Relaxed structures: NbWMoSi6

In NbWMoSi6, every Mo atom was replaced by V, Cr, Ni or Ta. Each began in the structure of NbWMoSi6, and the atoms and the lattice relaxed within its symmetry.

NbWMoSi6 (I4mm), relaxed in r2SCAN (VASP):
{"group": "I4mm", "cell": {"a": 3.225, "c": 23.865}, "sites": [["Mo", "2a", 0, 0, 0.9982], ["Nb", "2a", 0, 0, 0.6668], ["Si", "2a", 0, 0, 0.1089], ["Si", "2a", 0, 0, 0.2245], ["Si", "2a", 0, 0, 0.4447], ["Si", "2a", 0, 0, 0.553], ["Si", "2a", 0, 0, 0.7802], ["Si", "2a", 0, 0, 0.8888], ["W", "2a", 0, 0, 0.335]]}

NbWTaSi6 (I4mm), relaxed in r2SCAN (VASP):
{"group": "I4mm", "cell": {"a": 3.247, "c": 24.191}, "sites": [["Nb", "2a", 0, 0, 0.668], ["Si", "2a", 0, 0, 0.1103], ["Si", "2a", 0, 0, 0.2249], ["Si", "2a", 0, 0, 0.4421], ["Si", "2a", 0, 0, 0.5559], ["Si", "2a", 0, 0, 0.7798], ["Si", "2a", 0, 0, 0.887], ["Ta", "2a", 0, 0, 0.9984], ["W", "2a", 0, 0, 0.3336]]}

NbWNiSi6 (I4mm), held on the lattice of NbWMoSi6, relaxed in PBE (VASP):
{"group": "I4mm", "cell": {"a": 3.239, "c": 24.017}, "sites": [["Nb", "2a", 0, 0, 0.6631], ["Ni", "2a", 0, 0, 0.9965], ["Si", "2a", 0, 0, 0.1046], ["Si", "2a", 0, 0, 0.2232], ["Si", "2a", 0, 0, 0.4501], ["Si", "2a", 0, 0, 0.5502], ["Si", "2a", 0, 0, 0.7804], ["Si", "2a", 0, 0, 0.8928], ["W", "2a", 0, 0, 0.3391]]}
